Relaxed structures: Cs2FCl

In Cs2FCl, every Cs atom was replaced by K or Rb. Each began in the structure of Cs2FCl, and the atoms and the lattice relaxed within its symmetry.

Cs2FCl (R-3m), relaxed in HSE06 (VASP):
{"group": "R-3m", "cell": {"a": 4.585, "c": 22.976}, "sites": [["Cl", "3a", 0, 0, 0], ["Cs", "6c", 0, 0, 0.2378], ["F", "3b", 0, 0, 0.5]]}

Cs2FCl (R-3m), relaxed in PBEsol (VASP):
{"group": "R-3m", "cell": {"a": 4.49, "c": 22.581}, "sites": [["Cl", "3a", 0, 0, 0], ["Cs", "6c", 0, 0, 0.2373], ["F", "3b", 0, 0, 0.5]]}

Cs2FCl (R-3m), relaxed in PBEsol+D3 (GPAW):
{"group": "R-3m", "cell": {"a": 4.467, "c": 22.596}, "sites": [["Cl", "3a", 0, 0, 0], ["Cs", "6c", 0, 0, 0.2366], ["F", "3b", 0, 0, 0.5]]}

Cs2FCl (R-3m), relaxed in LDA (SIESTA):
{"group": "R-3m", "cell": {"a": 4.355, "c": 22.003}, "sites": [["Cl", "3a", 0, 0, 0], ["Cs", "6c", 0, 0, 0.2361], ["F", "3b", 0, 0, 0.5]]}

K2FCl (R-3m), relaxed in HSE06 (VASP):
{"group": "R-3m", "cell": {"a": 4.117, "c": 20.554}, "sites": [["Cl", "3a", 0, 0, 0], ["F", "3b", 0, 0, 0.5], ["K", "6c", 0, 0, 0.2377]]}

K2FCl (R-3m), relaxed in PBEsol (VASP):
{"group": "R-3m", "cell": {"a": 4.052, "c": 20.281}, "sites": [["Cl", "3a", 0, 0, 0], ["F", "3b", 0, 0, 0.5], ["K", "6c", 0, 0, 0.2375]]}

K2FCl (R-3m), relaxed in r2SCAN (VASP):
{"group": "R-3m", "cell": {"a": 4.079, "c": 20.244}, "sites": [["Cl", "3a", 0, 0, 0], ["F", "3b", 0, 0, 0.5], ["K", "6c", 0, 0, 0.2367]]}

K2FCl (R-3m), relaxed in PBEsol+D3 (GPAW):
{"group": "R-3m", "cell": {"a": 4.027, "c": 20.131}, "sites": [["Cl", "3a", 0, 0, 0], ["F", "3b", 0, 0, 0.5], ["K", "6c", 0, 0, 0.2369]]}

K2FCl (R-3m), relaxed in LDA (SIESTA):
{"group": "R-3m", "cell": {"a": 3.93, "c": 19.787}, "sites": [["Cl", "3a", 0, 0, 0], ["F", "3b", 0, 0, 0.5], ["K", "6c", 0, 0, 0.2361]]}

Rb2FCl (R-3m), relaxed in HSE06 (VASP):
{"group": "R-3m", "cell": {"a": 4.331, "c": 21.652}, "sites": [["Cl", "3a", 0, 0, 0], ["F", "3b", 0, 0, 0.5], ["Rb", "6c", 0, 0, 0.2378]]}

Rb2FCl (R-3m), relaxed in PBEsol (VASP):
{"group": "R-3m", "cell": {"a": 4.254, "c": 21.328}, "sites": [["Cl", "3a", 0, 0, 0], ["F", "3b", 0, 0, 0.5], ["Rb", "6c", 0, 0, 0.2375]]}

Rb2FCl (R-3m), relaxed in r2SCAN (VASP):
{"group": "R-3m", "cell": {"a": 4.293, "c": 21.4}, "sites": [["Cl", "3a", 0, 0, 0], ["F", "3b", 0, 0, 0.5], ["Rb", "6c", 0, 0, 0.2367]]}

Rb2FCl (R-3m), relaxed in PBEsol+D3 (GPAW):
{"group": "R-3m", "cell": {"a": 4.233, "c": 21.264}, "sites": [["Cl", "3a", 0, 0, 0], ["F", "3b", 0, 0, 0.5], ["Rb", "6c", 0, 0, 0.2368]]}

Rb2FCl (R-3m), relaxed in LDA (SIESTA):
{"group": "R-3m", "cell": {"a": 4.13, "c": 20.835}, "sites": [["Cl", "3a", 0, 0, 0], ["F", "3b", 0, 0, 0.5], ["Rb", "6c", 0, 0, 0.2363]]}

Rb2FCl (R-3m), held on the lattice of Cs2FCl, relaxed in HSE06 (VASP):
{"group": "R-3m", "cell": {"a": 4.585, "c": 22.977}, "sites": [["Cl", "3a", 0, 0, 0], ["F", "3b", 0, 0, 0.5], ["Rb", "6c", 0, 0, 0.2399]]}

Rb2FCl (R-3m), held on the lattice of Cs2FCl, relaxed in PBEsol (VASP):
{"group": "R-3m", "cell": {"a": 4.49, "c": 22.581}, "sites": [["Cl", "3a", 0, 0, 0], ["F", "3b", 0, 0, 0.5], ["Rb", "6c", 0, 0, 0.2396]]}

Rb2FCl (R-3m), held on the lattice of Cs2FCl, relaxed in r2SCAN (VASP):
{"group": "R-3m", "cell": {"a": 4.538, "c": 22.92}, "sites": [["Cl", "3a", 0, 0, 0], ["F", "3b", 0, 0, 0.5], ["Rb", "6c", 0, 0, 0.239]]}

Rb2FCl (R-3m), held on the lattice of Cs2FCl, relaxed in PBEsol+D3 (GPAW):
{"group": "R-3m", "cell": {"a": 4.467, "c": 22.594}, "sites": [["Cl", "3a", 0, 0, 0], ["F", "3b", 0, 0, 0.5], ["Rb", "6c", 0, 0, 0.2388]]}

Rb2FCl (R-3m), held on the lattice of Cs2FCl, relaxed in LDA (SIESTA):
{"group": "R-3m", "cell": {"a": 4.355, "c": 22.004}, "sites": [["Cl", "3a", 0, 0, 0], ["F", "3b", 0, 0, 0.5], ["Rb", "6c", 0, 0, 0.2382]]}
